Relaxed structures: Sn7Ge4Si

In Sn7Ge4Si, every Si atom was replaced by C or Pb. Each began in the structure of Sn7Ge4Si, and the atoms and the lattice relaxed within its symmetry.

Sn7Ge4Si (P3m1), relaxed in PBEsol (GPAW):
{"group": "P3m1", "cell": {"a": 4.352, "c": 21.445}, "sites": [["Ge", "1a", 0, 0, 0.9499], ["Ge", "1b", "1/3", "2/3", 0.6229], ["Ge", "1c", "2/3", "1/3", 0.431], ["Ge", "1c", "2/3", "1/3", 0.7862], ["Si", "1a", 0, 0, 0.4611], ["Sn", "1a", 0, 0, 0.0727], ["Sn", "1a", 0, 0, 0.5826], ["Sn", "1b", "1/3", "2/3", 0.1251], ["Sn", "1b", "1/3", "2/3", 0.2553], ["Sn", "1b", "1/3", "2/3", 0.7463], ["Sn", "1c", "2/3", "1/3", 0.3074], ["Sn", "1c", "2/3", "1/3", 0.9096]]}

Sn7Ge4C (P3m1), unstable to distortion according to a learned potential, relaxed in PBEsol (GPAW):
{"group": "P3m1", "cell": {"a": 4.257, "c": 21.195}, "sites": [["C", "1a", 0, 0, 0.4653], ["Ge", "1a", 0, 0, 0.9492], ["Ge", "1b", "1/3", "2/3", 0.6131], ["Ge", "1c", "2/3", "1/3", 0.4455], ["Ge", "1c", "2/3", "1/3", 0.7811], ["Sn", "1a", 0, 0, 0.073], ["Sn", "1a", 0, 0, 0.568], ["Sn", "1b", "1/3", "2/3", 0.1303], ["Sn", "1b", "1/3", "2/3", 0.262], ["Sn", "1b", "1/3", "2/3", 0.737], ["Sn", "1c", "2/3", "1/3", 0.32], ["Sn", "1c", "2/3", "1/3", 0.9055]]}

Sn7Ge4Pb (P3m1), relaxed in PBEsol (GPAW):
{"group": "P3m1", "cell": {"a": 4.443, "c": 21.782}, "sites": [["Ge", "1a", 0, 0, 0.9503], ["Ge", "1b", "1/3", "2/3", 0.6314], ["Ge", "1c", "2/3", "1/3", 0.4186], ["Ge", "1c", "2/3", "1/3", 0.7909], ["Pb", "1a", 0, 0, 0.4605], ["Sn", "1a", 0, 0, 0.0717], ["Sn", "1a", 0, 0, 0.594], ["Sn", "1b", "1/3", "2/3", 0.1201], ["Sn", "1b", "1/3", "2/3", 0.2488], ["Sn", "1b", "1/3", "2/3", 0.7535], ["Sn", "1c", "2/3", "1/3", 0.2976], ["Sn", "1c", "2/3", "1/3", 0.9128]]}
